Relaxed structures: CsKZnSn

Films of CsKZnSn were cut with (010) or (110) faces. Each has the bulk's composition, and bare surfaces. Indices refer to the conventional cell of the ordered crystal (Ama2). The in-plane lattice was held at the bulk's, and all atoms relaxed.

CsKZnSn (Ama2), relaxed in PBEsol:
{"group": "Ama2", "cell": {"a": 6.656, "b": 8.167, "c": 11.304}, "sites": [["Cs", "4b", 0.25, 0.3417, 0.5002], ["K", "4b", 0.25, 0.3484, 0.1663], ["Sn", "4b", 0.25, 0.2595, 0.8393], ["Zn", "4a", 0, 0, 0.3216]]}

The (010) surface of CsKZnSn (Ama2), 12.3 Å film, relaxed in r2SCAN:
24
Lattice="11.4812 0 0 0 6.8042 0 0 0 25.0963" pbc="T T F"
Cs 4.252 5.103 6.051
Sn 0.841 5.103 7.104
K 8.966 5.103 7.217
Zn 1.958 0.063 8.624
Zn 1.958 3.339 8.624
K 10.467 1.701 9.341
Cs 6.232 1.701 9.655
Sn 2.552 1.701 10.515
Sn 7.867 5.103 10.598
K 4.157 5.103 11.215
Cs 0.261 5.103 11.373
Zn 8.1 0 12.548
Zn 8.1 3.402 12.548
Cs 0.261 1.701 13.724
K 4.157 1.701 13.882
Sn 7.867 1.701 14.498
Sn 2.552 5.103 14.582
Cs 6.232 5.103 15.441
K 10.467 5.103 15.755
Zn 1.958 3.465 16.473
Zn 1.958 6.741 16.473
K 8.966 1.701 17.879
Sn 0.841 1.701 17.992
Cs 4.252 1.701 19.045

The (010) surface of CsKZnSn (Ama2), 12.3 Å film, relaxed in PBEsol:
24
Lattice="11.3043 0 0 0 6.6555 0 0 0 25.0963" pbc="T T F"
Cs 4.039 4.992 6.012
Sn 0.733 4.992 7.228
K 8.702 4.992 7.151
Zn 1.97 0.09 8.671
Zn 1.97 3.237 8.671
K 10.296 1.664 9.379
Cs 6.143 1.664 9.63
Sn 2.548 1.664 10.618
Sn 7.828 4.992 10.56
K 4.178 4.992 11.21
Cs 0.294 4.992 11.377
Zn 8.022 0 12.548
Zn 8.022 3.328 12.548
Cs 0.294 1.664 13.719
K 4.178 1.664 13.886
Sn 7.828 1.664 14.537
Sn 2.548 4.992 14.478
Cs 6.143 4.992 15.467
K 10.296 4.992 15.718
Zn 1.97 3.418 16.425
Zn 1.97 6.565 16.425
Sn 0.733 1.664 17.868
K 8.702 1.664 17.945
Cs 4.039 1.664 19.084
